Relaxed structures: SnGe5

One point defect at a time was put into SnGe5: Sn-on-Ge antisite (site 2 of 5); Ge vacancy (site 5 of 5); Sn vacancy. The perfect cell has 24 atoms. Its lattice was held, and the atoms relaxed.

A neutral Sn-on-Ge antisite (site 2 of 5) in SnGe5 (P3m1), 24-atom cell, relaxed in r2SCAN (VASP):
{"group": "P3m1", "cell": {"a": 8.248, "c": 10.115}, "sites": [["Ge", "1a", 0, 0, 0.2328], ["Ge", "1a", 0, 0, 0.9926], ["Ge", "1b", "1/3", "2/3", 0.6601], ["Ge", "1c", "2/3", "1/3", 0.5995], ["Ge", "3d", 0.1654, 0.3308, 0.5923], ["Ge", "3d", 0.3333, 0.1666, 0.6736], ["Ge", "3d", 0.3339, 0.167, 0.9171], ["Ge", "3d", 0.5018, 0.0035, 0.2395], ["Ge", "3d", 0.5067, 0.0133, 0.9984], ["Sn", "1b", "1/3", "2/3", 0.9173], ["Sn", "1c", "2/3", "1/3", 0.3407], ["Sn", "3d", 0.1656, 0.3312, 0.3314]]}

A neutral Sn-on-Ge antisite (site 2 of 5) in SnGe5 (P3m1), 24-atom cell, relaxed in PBE (GPAW):
{"group": "P3m1", "cell": {"a": 8.369, "c": 10.269}, "sites": [["Ge", "1a", 0, 0, 0.6605], ["Ge", "1b", "1/3", "2/3", 0.599], ["Ge", "1c", "2/3", "1/3", 0.2335], ["Ge", "1c", "2/3", "1/3", 0.9927], ["Ge", "3d", 0.0005, 0.5002, 0.917], ["Ge", "3d", 0.1684, 0.3368, 0.2398], ["Ge", "3d", 0.1731, 0.3462, 0.9983], ["Ge", "3d", 0.3357, 0.1679, 0.5921], ["Ge", "3d", 0.5, 0.0001, 0.6732], ["Sn", "1a", 0, 0, 0.9173], ["Sn", "1b", "1/3", "2/3", 0.3405], ["Sn", "3d", 0.3353, 0.1677, 0.3317]]}

A neutral Ge vacancy (site 5 of 5) in SnGe5 (P3m1), 24-atom cell, relaxed in r2SCAN (VASP):
{"group": "P3m1", "cell": {"a": 8.248, "c": 10.115}, "sites": [["Ge", "1a", 0, 0, 0.0141], ["Ge", "1b", "1/3", "2/3", 0.6663], ["Ge", "1b", "1/3", "2/3", 0.9136], ["Ge", "1c", "2/3", "1/3", 0.5989], ["Ge", "3d", 0.0049, 0.5025, 0.2385], ["Ge", "3d", 0.1649, 0.3297, 0.591], ["Ge", "3d", 0.3289, 0.1644, 0.9224], ["Ge", "3d", 0.33, 0.165, 0.6753], ["Ge", "3d", 0.5002, 0.0004, 0.9947], ["Sn", "1c", "2/3", "1/3", 0.3322], ["Sn", "3d", 0.1473, 0.2945, 0.3241]]}

A neutral Sn vacancy in SnGe5 (P3m1), 24-atom cell, relaxed in r2SCAN (VASP):
{"group": "P3m1", "cell": {"a": 8.248, "c": 10.115}, "sites": [["Ge", "1a", 0, 0, 0.6126], ["Ge", "1b", "1/3", "2/3", 0.2366], ["Ge", "1b", "1/3", "2/3", 0.991], ["Ge", "1c", "2/3", "1/3", 0.678], ["Ge", "1c", "2/3", "1/3", 0.9257], ["Ge", "3d", 0.1647, 0.3293, 0.915], ["Ge", "3d", 0.1695, 0.339, 0.6673], ["Ge", "3d", 0.2721, 0.1361, 0.2464], ["Ge", "3d", 0.3291, 0.1646, 0.002], ["Ge", "3d", 0.5021, 0.0043, 0.5878], ["Sn", "3d", 0.5057, 0.0114, 0.3223]]}

A neutral Sn vacancy in SnGe5 (P3m1), 24-atom cell, relaxed in PBE (GPAW):
{"group": "P3m1", "cell": {"a": 8.369, "c": 10.269}, "sites": [["Ge", "1a", 0, 0, 0.6172], ["Ge", "1b", "1/3", "2/3", 0.2366], ["Ge", "1b", "1/3", "2/3", 0.9911], ["Ge", "1c", "2/3", "1/3", 0.6795], ["Ge", "1c", "2/3", "1/3", 0.9274], ["Ge", "3d", 0.1642, 0.3284, 0.9146], ["Ge", "3d", 0.1703, 0.3406, 0.6668], ["Ge", "3d", 0.2591, 0.1296, 0.2473], ["Ge", "3d", 0.3288, 0.1644, 0.0037], ["Ge", "3d", 0.5029, 0.0058, 0.5858], ["Sn", "3d", 0.5087, 0.0174, 0.32]]}
